Relaxed structures: Ag2ZnSnS4

In Ag2ZnSnS4, a fraction x of the Sn atoms was replaced by Ge. Every composition used one cell of 16 atoms with 2 of these sites, and the atoms and the lattice relaxed.

Ag2ZnSnS4 (Pc), relaxed in BEEF-vdW (VASP):
{"group": "Pc", "cell": {"a": 6.731, "b": 6.958, "c": 10.685, "beta": 129.01}, "sites": [["Ag", "2a", 0.0009, 0.1613, 0.4963], ["Ag", "2a", 0.2512, 0.3359, 0.2457], ["S", "2a", 0.1079, 0.3181, 0.7551], ["S", "2a", 0.3989, 0.1584, 0.5088], ["S", "2a", 0.6286, 0.352, 0.238], ["S", "2a", 0.8448, 0.1882, 0.9824], ["Sn", "2a", 0.4956, 0.1776, 0.9969], ["Zn", "2a", 0.7424, 0.3204, 0.7445]]}

Ag2ZnSnS4 (Pc), relaxed in r2SCAN+SOC (our DFT code):
{"group": "Pc", "cell": {"a": 6.612, "b": 6.833, "c": 10.491, "beta": 129.02}, "sites": [["Ag", "2a", 0.0013, 0.1623, 0.4964], ["Ag", "2a", 0.2506, 0.3357, 0.2453], ["S", "2a", 0.1067, 0.3189, 0.7538], ["S", "2a", 0.3972, 0.1612, 0.5083], ["S", "2a", 0.6288, 0.3511, 0.2396], ["S", "2a", 0.8471, 0.1872, 0.9828], ["Sn", "2a", 0.4957, 0.1764, 0.997], ["Zn", "2a", 0.7429, 0.3219, 0.7446]]}

Ag2ZnSnS4 (Pc), relaxed in HISS (our DFT code):
{"group": "Pc", "cell": {"a": 6.598, "b": 6.841, "c": 10.5, "beta": 128.91}, "sites": [["Ag", "2a", 0.2504, 0.3339, 0.2467], ["Ag", "2a", 0.9982, 0.1623, 0.4954], ["S", "2a", 0.1117, 0.3173, 0.7571], ["S", "2a", 0.4012, 0.1557, 0.5101], ["S", "2a", 0.6268, 0.3512, 0.2352], ["S", "2a", 0.8426, 0.1888, 0.9819], ["Sn", "2a", 0.496, 0.1774, 0.9969], ["Zn", "2a", 0.7434, 0.3212, 0.7445]]}

Ag2ZnSnS4 (Pc), relaxed in LDA (SIESTA):
{"group": "Pc", "cell": {"a": 6.508, "b": 6.7, "c": 10.265, "beta": 129.21}, "sites": [["Ag", "2a", 0.0136, 0.1584, 0.5039], ["Ag", "2a", 0.2459, 0.3431, 0.2368], ["S", "2a", 0.1, 0.3217, 0.7499], ["S", "2a", 0.3863, 0.1751, 0.5003], ["S", "2a", 0.637, 0.3467, 0.2516], ["S", "2a", 0.8537, 0.1838, 0.9834], ["Sn", "2a", 0.4963, 0.1716, 0.9994], ["Zn", "2a", 0.7375, 0.3261, 0.7427]]}

Ag4Zn2SnGeS8 (P1), relaxed in PBEsol (our DFT code):
16
Lattice="-0.0007 -6.4834 -0.0085 -6.701 -0.0007 -0.0205 -0.0237 6.4827 -7.9366" pbc="T T T"
S -1.14 3.977 -7.904
Ag -4.432 -0.038 -5.974
Zn -2.167 3.262 -5.964
S -4.382 3.957 -5.971
S -2.12 0.917 -5.852
S -1.26 -2.217 -4.1
Ge -1.197 0.028 -4.008
S -5.757 0.721 -3.962
Ag -5.721 3.191 -3.962
S -2.307 0.699 -2.165
Ag -2.196 -3.318 -2.079
Zn -4.555 -0.001 -2.107
S -4.508 -2.322 -2.024
S -5.426 -5.658 -0.144
Sn -5.512 -3.238 -0.035
Ag -1.1 -0.002 -0.041

Ag4Zn2SnGeS8 (P1), relaxed in r2SCAN (our DFT code):
16
Lattice="-0.0014 -6.5473 -0.0113 -6.7357 -0.0014 -0.0246 -0.0275 6.5433 -8.0674" pbc="T T T"
S -1.125 3.987 -8.012
Ag -4.47 -0.039 -6.069
Zn -2.176 3.297 -6.06
S -4.41 3.97 -6.11
S -2.108 0.938 -5.915
S -1.29 -2.205 -4.194
Ge -1.214 0.028 -4.081
S -5.815 0.703 -4.004
Ag -5.747 3.221 -4.023
S -2.328 0.687 -2.248
Ag -2.18 -3.351 -2.119
Zn -4.592 -0.007 -2.143
S -4.551 -2.339 -2.025
S -5.431 -5.687 -0.171
Ag -1.123 0.001 -0.051
Sn -5.531 -3.276 -0.042

Ag4Zn2SnGeS8 (P1), relaxed in BEEF-vdW (VASP):
16
Lattice="-0.0006 -6.6603 -0.0114 -6.8583 -0.0006 -0.0183 -0.0208 6.6565 -8.2191" pbc="T T T"
S -1.119 4.045 -8.158
Ag -4.552 -0.038 -6.168
Zn -2.194 3.36 -6.174
S -4.472 4.034 -6.239
S -2.137 0.954 -6.014
S -1.311 -2.236 -4.269
Ge -1.245 0.028 -4.156
S -5.938 0.714 -4.067
Ag -5.836 3.286 -4.109
S -2.377 0.689 -2.301
Ag -2.231 -3.41 -2.153
Zn -4.692 -0.007 -2.176
S -4.642 -2.377 -2.048
S -5.521 -5.771 -0.17
Ag -1.127 -0.004 -0.051
Sn -5.623 -3.331 -0.04

Ag4Zn2SnGeS8 (P1), relaxed in r2SCAN+SOC (our DFT code):
16
Lattice="-0.0015 -6.5459 -0.0111 -6.7355 -0.0016 -0.0239 -0.0266 6.5422 -8.0641" pbc="T T T"
S -1.124 3.987 -8.009
Ag -4.47 -0.039 -6.066
Zn -2.174 3.296 -6.058
S -4.408 3.97 -6.107
S -2.108 0.937 -5.913
S -1.288 -2.206 -4.191
Ge -1.214 0.027 -4.079
S -5.815 0.704 -4.002
Ag -5.745 3.22 -4.023
S -2.328 0.687 -2.246
Ag -2.181 -3.35 -2.117
Zn -4.591 -0.008 -2.141
S -4.551 -2.339 -2.025
S -5.432 -5.685 -0.17
Ag -1.123 0.001 -0.05
Sn -5.531 -3.275 -0.042

Ag4Zn2SnGeS8 (P1), relaxed in HISS (our DFT code):
16
Lattice="0.0004 -6.5312 -0.0099 -6.7459 0.0004 -0.0151 -0.0179 6.529 -8.0905" pbc="T T T"
S -1.08 3.958 -8.014
S -4.397 3.955 -6.167
Ag -4.495 -0.021 -6.064
Zn -2.16 3.284 -6.069
S -2.099 0.922 -5.904
S -1.291 -2.187 -4.198
Ge -1.219 0.024 -4.086
Ag -5.73 3.237 -4.068
S -5.853 0.697 -3.99
S -2.327 0.675 -2.278
Ag -2.194 -3.321 -2.102
Zn -4.596 -0.008 -2.143
S -4.578 -2.34 -2.003
S -5.426 -5.649 -0.173
Sn -5.533 -3.27 -0.04
Ag -1.113 0 -0.049

Ag4Zn2SnGeS8 (P1), relaxed in LDA (SIESTA):
16
Lattice="-0.0064 -6.4461 -0.0119 -6.6113 -0.0065 -0.0461 -0.0484 6.4412 -7.8655" pbc="T T T"
Sn -5.505 3.222 -7.896
Ag -4.349 -0.079 -5.995
Zn -2.191 3.257 -5.945
S -4.386 3.918 -5.862
S -2.108 0.939 -5.821
S -1.256 -2.214 -4.116
Ge -1.176 0.033 -3.981
S -5.635 0.706 -3.983
Ag -5.69 -3.31 -3.845
Ag -2.151 -3.319 -2.129
Zn -4.503 0.008 -2.113
S -2.282 0.697 -2.124
S -4.424 -2.294 -2.007
S -5.37 -5.645 -0.164
S -1.156 -2.478 -0.013
Ag -1.102 -0.008 -0.035

Ag2ZnGeS4 (Pc), relaxed in HSE06 (our DFT code):
{"group": "Pc", "cell": {"a": 6.498, "b": 6.697, "c": 10.324, "beta": 128.84}, "sites": [["Ag", "2a", 0.003, 0.1548, 0.0024], ["Ag", "2a", 0.7607, 0.3271, 0.2521], ["Ge", "2a", 0.5019, 0.1817, 0.5038], ["S", "2a", 0.1737, 0.344, 0.2755], ["S", "2a", 0.3864, 0.1355, 0.9923], ["S", "2a", 0.5949, 0.3156, 0.7321], ["S", "2a", 0.8573, 0.1955, 0.5167], ["Zn", "2a", 0.2567, 0.3159, 0.7573]]}

Ag2ZnGeS4 (Pc), relaxed in BEEF-vdW (VASP):
{"group": "Pc", "cell": {"a": 6.593, "b": 6.766, "c": 10.464, "beta": 128.85}, "sites": [["Ag", "2a", 0.0021, 0.1559, 0.0011], ["Ag", "2a", 0.7639, 0.3269, 0.2529], ["Ge", "2a", 0.5019, 0.1824, 0.5039], ["S", "2a", 0.1744, 0.3453, 0.2751], ["S", "2a", 0.3865, 0.1362, 0.9925], ["S", "2a", 0.5921, 0.3158, 0.7317], ["S", "2a", 0.8577, 0.196, 0.5174], ["Zn", "2a", 0.2562, 0.3139, 0.7576]]}

Ag2ZnGeS4 (Pc), relaxed in r2SCAN+SOC (our DFT code):
{"group": "Pc", "cell": {"a": 6.481, "b": 6.646, "c": 10.275, "beta": 128.91}, "sites": [["Ag", "2a", 0.0024, 0.1568, 0.0011], ["Ag", "2a", 0.7643, 0.3265, 0.2534], ["Ge", "2a", 0.5017, 0.1812, 0.5039], ["S", "2a", 0.1714, 0.3443, 0.2734], ["S", "2a", 0.3857, 0.1388, 0.9929], ["S", "2a", 0.5939, 0.3168, 0.7332], ["S", "2a", 0.8588, 0.1949, 0.5171], ["Zn", "2a", 0.2564, 0.316, 0.7572]]}

Ag2ZnGeS4 (Pc), relaxed in HISS (our DFT code):
{"group": "Pc", "cell": {"a": 6.468, "b": 6.656, "c": 10.291, "beta": 128.78}, "sites": [["Ag", "2a", 0.0036, 0.157, 0.0031], ["Ag", "2a", 0.7596, 0.326, 0.2518], ["Ge", "2a", 0.5023, 0.1821, 0.5038], ["S", "2a", 0.1764, 0.3448, 0.2774], ["S", "2a", 0.3862, 0.1343, 0.9908], ["S", "2a", 0.5928, 0.3145, 0.7306], ["S", "2a", 0.8572, 0.196, 0.5177], ["Zn", "2a", 0.2566, 0.3155, 0.7569]]}

Ag2ZnGeS4 (Pc), relaxed in LDA (SIESTA):
{"group": "Pc", "cell": {"a": 6.386, "b": 6.539, "c": 10.059, "beta": 129.14}, "sites": [["Ag", "2a", 0.7722, 0.33, 0.2572], ["Ag", "2a", 0.9986, 0.1534, 0.9963], ["Ge", "2a", 0.4997, 0.178, 0.503], ["S", "2a", 0.1591, 0.342, 0.2632], ["S", "2a", 0.386, 0.149, 0.9989], ["S", "2a", 0.5982, 0.3226, 0.7389], ["S", "2a", 0.864, 0.1918, 0.5158], ["Zn", "2a", 0.2568, 0.3185, 0.7589]]}
